SrCdBiI (R-3m)

SrCdBiI was modelled from SrCdSbI (R-3m) by replacing Sb by Bi.

Method
Our DFT code relaxed the cell in r2SCAN+D3(BJ), with our DFT code's soft PAW datasets, plane waves to 500 eV, Gaussian smearing of 0.02 eV. A copy was also relaxed with the hybrid HSE06+D3(BJ) (our DFT code) and rVV10 (our DFT code).

Computing times, on virtual CPUs of a shared AMD EPYC server
Method | k-points | One run
r2SCAN+D3(BJ) (our DFT code) | 6×6×6 | 67 s on 1 CPU
r2SCAN+D3(BJ) (VASP) | 6×6×6 | not given
rVV10 (our DFT code) | 6×6×6 | 48 s on 1 CPU
r2SCAN+rVV10 (VASP) | 6×6×6 | not given
PBEsol0 (VASP) | 3×3×3 | not given
HSE06+D3(BJ) (our DFT code) | 4×4×4 | 66 s on 2 CPUs
One run is the wall time to compute the 8-atom cell from scratch, at fixed geometry with those k-points, plus any analysis of its bands, orbitals and charges, which differs between methods. Semilocal runs correct the energies, forces and stresses of HSE06+D3(BJ) (our DFT code) for a coarse k-mesh, and a single run's time leaves them out.

Spin-orbit coupling is left out of the properties listed below, though the crystal holds Bi and I. The formation energy's elemental references include the I2 molecule. HSE06+D3(BJ) (our DFT code): In tests on layered crystals, this functional made a layer's own lattice about 1% too small, and put the layers about 3% too close. The HSE06+D3(BJ) k-mesh is coarse, which can put its gap about 0.05 eV off.

Structure
data_SrCdBiI
_symmetry_space_group_name_H-M 'R-3m'
_symmetry_Int_Tables_number 166
_cell_length_a 4.81
_cell_length_b 4.81
_cell_length_c 44.518
_cell_angle_alpha 90
_cell_angle_beta 90
_cell_angle_gamma 120
loop_
_atom_site_label
_atom_site_fract_x
_atom_site_fract_y
_atom_site_fract_z
Sr1 0 0 0.0898
Cd1 0 0 0.3108
Bi1 0 0 0.3787
I1 0 0 0.2041

Properties
Band gap (eV): r2SCAN+D3(BJ) gives 0.21, HSE06+D3(BJ) gives 0.57, rVV10 gives 0.00
Formation energy (eV/atom): r2SCAN+D3(BJ) gives −1.123, HSE06+D3(BJ) gives −1.121, rVV10 gives −0.994
Volume per atom (Å³): r2SCAN+D3(BJ) gives 37.17, HSE06+D3(BJ) gives 35.19, rVV10 gives 38.14
Bulk modulus (GPa): rVV10 gives 23
Harmonic-mean electron mass (m_e): HSE06+D3(BJ) gives 0.087

The r2SCAN+D3(BJ) gap is so narrow that the bands may be crossed or inverted. The hybrid PBEsol0 in the program VASP disagrees on the band gap, giving 1.17 eV. VdW-DF2 in the program VASP disagrees on the volume per atom, giving 41.66 Å³.

Stability
At 0 K, r2SCAN+D3(BJ) finds no imaginary vibration at the zone centre.